Crystal record: Sc2CaSnO6 (R3)

This crystal was built from Sc2PbSnO6 (R3; itself made from BiFeO3 by substitution) by replacing Pb by Ca.

How was it computed?
We optimised the atoms and lattice with plane-wave PBE in VASP, keeping the symmetry. We then ran r2SCAN (VASP) on the result. For comparison we relaxed it with the machine-learned potential MACE-MPA-0.

Computing times, on virtual CPUs of a shared server
Method | k-points | Work | Runs | Total CPU time
PBE (VASP) | 6×6×6 | 5 cells of 10 atoms, relaxed | 45 | 69 min
r2SCAN (VASP) | 6×6×6 | 5 cells of 10 atoms, fixed geometry | 18 | 2 h
MACE-MPA-0 | n/a | 5 cells of 10 atoms, relaxed, some with phonons and elastic constants | 246 | 5.2 min
This crystal was computed as one of a series. A total includes any relaxation, mostly from another method's geometry, and further runs for band edges, spin states, other properties or references, whose cells and meshes can differ.

Where are the atoms?
The crystal is trigonal (R3). Its primitive cell in extended XYZ format, in Å:
10
Lattice="2.7496 1.5875 4.8941 -2.7496 1.5875 4.8941 0 -3.1749 4.8941" pbc="T T T"
O -1.889 0.075 6.651
O 1.01 1.599 6.651
O 0.88 -1.674 6.651
O -0.956 1.239 9.02
O 1.551 0.208 9.02
O -0.595 -1.448 9.02
Sc 0 0 3.198
Sc 0 0 10.594
Sn 0 0 7.547
Ca 0 0 14.662

Ca has 6 O at 2.28 to 2.49 Å; Sc has 6 O at 2.05 to 2.26 Å; Sn has 6 O at 2.09 to 2.15 Å.

What does the calculation predict?
Property | Method and value
Band gap (eV) | PBE gives 3.43, r2SCAN gives 4.01
Formation energy (eV/atom) | PBE gives −2.864, MACE-MPA-0 gives −3.014
Volume per atom (Å³) | PBE gives 12.82, MACE-MPA-0 gives 12.86
Bulk modulus (GPa) | MACE-MPA-0 gives 146
Harmonic-mean electron mass (m_e) | PBE gives 0.585, r2SCAN gives 0.591
Harmonic-mean hole mass (m_e) | r2SCAN gives 2.96

In PBE the gap is indirect; the valence edge is mainly O p; the conduction edge is mainly Sn s and O p.

What is known of its stability?
At 0 K, MACE-MPA-0 finds no imaginary vibration in a supercell of 80 atoms.